Relaxed structures: InGaS2

In InGaS2, every S atom was replaced by O or Se. Each began in the structure of InGaS2, and the atoms and the lattice relaxed within its symmetry.

InGaS2 (R3m), relaxed in PBE+D3 (CP2K):
{"group": "R3m", "cell": {"a": 3.751, "c": 23.811}, "sites": [["Ga", "3a", 0, 0, 0.9419], ["In", "3a", 0, 0, 0.0524], ["S", "3a", 0, 0, 0.2325], ["S", "3a", 0, 0, 0.4391]]}

InGaO2 (R3m), relaxed in PBE+D3 (CP2K):
{"group": "R3m", "cell": {"a": 3.285, "c": 19.882}, "sites": [["Ga", "3a", 0, 0, 0.0719], ["In", "3a", 0, 0, 0.9372], ["O", "3a", 0, 0, 0.5566], ["O", "3a", 0, 0, 0.7683]]}

InGaSe2 (R3m), relaxed in PBE+D3 (CP2K):
{"group": "R3m", "cell": {"a": 3.933, "c": 24.645}, "sites": [["Ga", "3a", 0, 0, 0.0559], ["In", "3a", 0, 0, 0.9493], ["Se", "3a", 0, 0, 0.5611], ["Se", "3a", 0, 0, 0.7676]]}

InGaSe2 (R3m), held on the lattice of InGaS2, relaxed in PBE+D3 (CP2K):
{"group": "R3m", "cell": {"a": 3.751, "c": 23.81}, "sites": [["Ga", "3a", 0, 0, 0.9427], ["In", "3a", 0, 0, 0.0512], ["Se", "3a", 0, 0, 0.2273], ["Se", "3a", 0, 0, 0.4448]]}
